Zr4Ta2NbVGe4 (C2/m)

This crystal was derived from Zr2TaNbGe2 (Immm) by replacing 50% of the Nb by V in an ordered pattern.

Structure relaxed by r2SCAN in the program VASP. Relaxed separately: PBEsol (VASP) and the machine-learned potential PET-OMAD-S.

Computing times, on virtual CPUs of a shared Intel Xeon server
Method | k-points | One run
r2SCAN (VASP) | 6×6×6 | not given
r2SCAN (GPAW) | 6×6×6 | 17 min on 8 CPUs
PBEsol (VASP) | 6×6×6 | not given
MS-PBEl (VASP) | 6×6×6 | not given
PET-OMAD-S | n/a | under 1 s on 1 CPU
One run is the wall time to compute the 12-atom cell from scratch, at fixed geometry with those k-points, plus any analysis of its bands, orbitals and charges, which differs between methods.

The density of states is a broadened average over interpolated bands, and can be 20% or more from the value at the Fermi level itself. The k-mesh alone can make changes of about 3% in the density of states, so its trend here is hardly resolved.

data_Zr4Ta2NbVGe4
_symmetry_space_group_name_H-M 'C2/m'
_symmetry_Int_Tables_number 12
_cell_length_a 5.418
_cell_length_b 14.867
_cell_length_c 5.419
_cell_angle_alpha 90
_cell_angle_beta 91.05
_cell_angle_gamma 90
loop_
_atom_site_label
_atom_site_fract_x
_atom_site_fract_y
_atom_site_fract_z
Ge1 0.2442 0.1326 0.2447
Zr1 0.2476 0.3229 0.2521
V1 0 0 0
Nb1 0 0.5 0.5
Ta1 0 0.5 0
Ta2 0 0 0.5

At 0 K, PET-OMAD-S finds no imaginary vibration in a supercell of 48 atoms. Its r2SCAN energy of mixing from Zr2TaNbGe2 and Zr2TaVGe2 in the Immm structure is +8 meV/atom.

Property | r2SCAN | PBEsol | PET-OMAD-S
Formation energy (eV/atom) | −0.742 | −0.724 | −0.722
Volume per atom (Å³) | 18.18 | 17.74 | 17.75
Bulk modulus (GPa) | n/a | n/a | 141
Density of states within 0.4 eV of E_F (states/eV per atom) | 0.51 | 0.54 | n/a

It has no band gap in r2SCAN, and the states at the Fermi level are mainly Zr d, V d and Ta d.